Relaxed structures: BaO

In BaO, a fraction x of the O atoms was replaced by S. Every composition used one cell of 16 atoms with 8 of these sites, and the atoms and the lattice relaxed.

Ba4SO3 (Cmce), relaxed in PBEsol (VASP):
{"group": "Cmce", "cell": {"a": 8.063, "b": 13.158, "c": 6.946}, "sites": [["Ba", "8e", 0.25, 0.0989, 0.75], ["Ba", "8f", 0, 0.1667, 0.305], ["O", "4b", 0, 0, 0.5], ["O", "8c", 0.25, 0.25, 0], ["S", "4a", 0, 0, 0]]}

Ba4SO3 (Cmce), relaxed in r2SCAN (VASP):
{"group": "Cmce", "cell": {"a": 8.149, "b": 13.326, "c": 7.038}, "sites": [["Ba", "8e", 0.25, 0.0993, 0.25], ["Ba", "8f", 0, 0.1663, 0.6947], ["O", "4b", 0, 0, 0.5], ["O", "8c", 0.25, 0.25, 0], ["S", "4a", 0, 0, 0]]}

Ba2SO (Pnnm), relaxed in HSE06 (VASP):
{"group": "Pnnm", "cell": {"a": 7.391, "b": 7.58, "c": 3.886}, "sites": [["Ba", "4g", 0.1991, 0.3601, 0], ["O", "2d", 0, 0.5, 0.5], ["S", "2a", 0, 0, 0]]}

Ba2SO (Pnnm), relaxed in PBEsol (VASP):
{"group": "Pnnm", "cell": {"a": 7.307, "b": 7.49, "c": 3.843}, "sites": [["Ba", "4g", 0.1999, 0.358, 0], ["O", "2d", 0, 0.5, 0.5], ["S", "2a", 0, 0, 0]]}

Ba2SO (Pnnm), relaxed in r2SCAN (VASP):
{"group": "Pnnm", "cell": {"a": 7.413, "b": 7.572, "c": 3.9}, "sites": [["Ba", "4g", 0.1997, 0.3591, 0], ["O", "2d", 0, 0.5, 0.5], ["S", "2a", 0, 0, 0]]}

Ba8S7O (P-3m1), relaxed in PBEsol (VASP):
{"group": "P-3m1", "cell": {"a": 8.544, "c": 7.523}, "sites": [["Ba", "2d", "1/3", "2/3", 0.7612], ["Ba", "6i", 0.1593, 0.3185, 0.2637], ["O", "1b", 0, 0, 0.5], ["S", "1a", 0, 0, 0], ["S", "3e", 0, 0.5, 0], ["S", "3f", 0, 0.5, 0.5]]}

Ba8S7O (P-3m1), relaxed in r2SCAN (VASP):
{"group": "P-3m1", "cell": {"a": 8.668, "c": 7.644}, "sites": [["Ba", "2d", "1/3", "2/3", 0.7616], ["Ba", "6i", 0.1593, 0.3186, 0.2637], ["O", "1b", 0, 0, 0.5], ["S", "1a", 0, 0, 0], ["S", "3e", 0, 0.5, 0], ["S", "3f", 0, 0.5, 0.5]]}

BaS (P63/mmc), relaxed in HSE06 (VASP):
{"group": "P6_3/mmc", "cell": {"a": 4.394, "c": 7.73}, "sites": [["Ba", "2c", "1/3", "2/3", 0.25], ["S", "2a", 0, 0, 0]]}

BaS (P63/mmc), relaxed in PBEsol (VASP):
{"group": "P6_3/mmc", "cell": {"a": 4.337, "c": 7.64}, "sites": [["Ba", "2c", "1/3", "2/3", 0.25], ["S", "2a", 0, 0, 0]]}
